Relaxed structures: Hg2Sb2Te5

One point defect at a time was put into Hg2Sb2Te5: Hg-on-Te antisite (next to 6 Hg); Te vacancy (next to 3 Sb); F interstitial. The perfect cell has 36 atoms. Its lattice was held, and the atoms relaxed.

A neutral Hg-on-Te antisite (next to 6 Hg) in Hg2Sb2Te5 (P-3m1), 36-atom cell, relaxed in PBE+D3(BJ) (VASP):
{"group": "P-3m1", "cell": {"a": 8.636, "c": 16.485}, "sites": [["Hg", "1a", 0, 0, 0], ["Hg", "2d", "1/3", "2/3", 0.1035], ["Hg", "6i", 0.1703, 0.3406, 0.8949], ["Sb", "2c", 0, 0, 0.3216], ["Sb", "6i", 0.0005, 0.5003, 0.3248], ["Te", "2d", "1/3", "2/3", 0.4296], ["Te", "2d", "1/3", "2/3", 0.7851], ["Te", "3e", 0, 0.5, 0], ["Te", "6i", 0.1658, 0.3315, 0.2071], ["Te", "6i", 0.1663, 0.3325, 0.5742]]}

A neutral Te vacancy (next to 3 Sb) in Hg2Sb2Te5 (P-3m1), 36-atom cell, relaxed in PBE+D3(BJ) (VASP):
{"group": "P3m1", "cell": {"a": 8.636, "c": 16.485}, "sites": [["Hg", "1a", 0, 0, 0.8998], ["Hg", "1c", "2/3", "1/3", 0.1079], ["Hg", "3d", 0.0018, 0.5009, 0.8971], ["Hg", "3d", 0.1663, 0.3326, 0.1029], ["Sb", "1b", "1/3", "2/3", 0.3321], ["Sb", "1b", "1/3", "2/3", 0.6767], ["Sb", "3d", 0.3259, 0.163, 0.6706], ["Sb", "3d", 0.3325, 0.1662, 0.3242], ["Te", "1a", 0, 0, 0.2077], ["Te", "1b", "1/3", "2/3", 0.0037], ["Te", "1c", "2/3", "1/3", 0.4266], ["Te", "1c", "2/3", "1/3", 0.7723], ["Te", "3d", 0.0005, 0.5002, 0.5723], ["Te", "3d", 0.0057, 0.5028, 0.2127], ["Te", "3d", 0.1595, 0.3191, 0.4305], ["Te", "3d", 0.1667, 0.3334, 0.7903], ["Te", "3d", 0.3377, 0.1689, 0.9993]]}

A neutral F interstitial in Hg2Sb2Te5 (P-3m1), 36-atom cell, relaxed in PBE+D3(BJ) (VASP):
37
Lattice="8.6359 0 0 -4.318 7.4789 0 0 0 16.4854" pbc="T T T"
Te 2.157 3.849 0.111
Te 0.094 7.424 0.114
Hg 2.136 1.232 1.588
Hg 6.504 1.233 1.701
Hg 4.326 5.011 1.695
Hg 0.107 5.046 1.855
Te -0.063 2.45 3.419
Te 4.22 2.438 3.4
Te -2.228 6.198 3.419
Te 2.179 6.242 3.563
Sb 6.369 3.677 5.242
Sb 2.122 3.707 5.313
Sb -0.047 7.462 5.312
Sb 4.298 7.467 5.396
Te -0.144 4.903 6.908
Te 6.389 1.21 7.023
Te 4.242 4.928 7.024
Te 2.127 1.228 7.06
Te 1.713 5.975 9.303
Te -0.131 2.439 9.35
Te 4.216 2.434 9.444
Te -2.272 6.146 9.351
Sb 3.948 7.266 10.802
Sb 6.396 3.694 11.076
Sb 2.063 3.639 11.162
Sb -0.134 7.449 11.163
F 1.178 0.686 11.83
Te 6.521 1.134 12.878
Te 4.244 5.08 12.878
Te -0.1 4.927 13.011
Te 2.679 1.544 13.477
Hg 0.059 2.464 14.716
Hg 2.105 6.202 14.731
Hg -2.16 6.297 14.715
Hg 4.626 2.671 14.988
Te 0.019 0.013 16.396
Te -2.033 3.815 16.477
